Relaxed structures: HfWC

In HfWC, every Hf atom was replaced by Ti, Zr, Nb or Ta. Each began in the structure of HfWC, and the atoms and the lattice relaxed within its symmetry.

TaWC (P3m1), held on the lattice of HfWC, relaxed in PBEsol:
{"group": "P3m1", "cell": {"a": 3.093, "c": 4.989}, "sites": [["C", "1a", 0, 0, 0.0064], ["Ta", "1c", "2/3", "1/3", 0.7499], ["W", "1b", "1/3", "2/3", 0.2438]]}
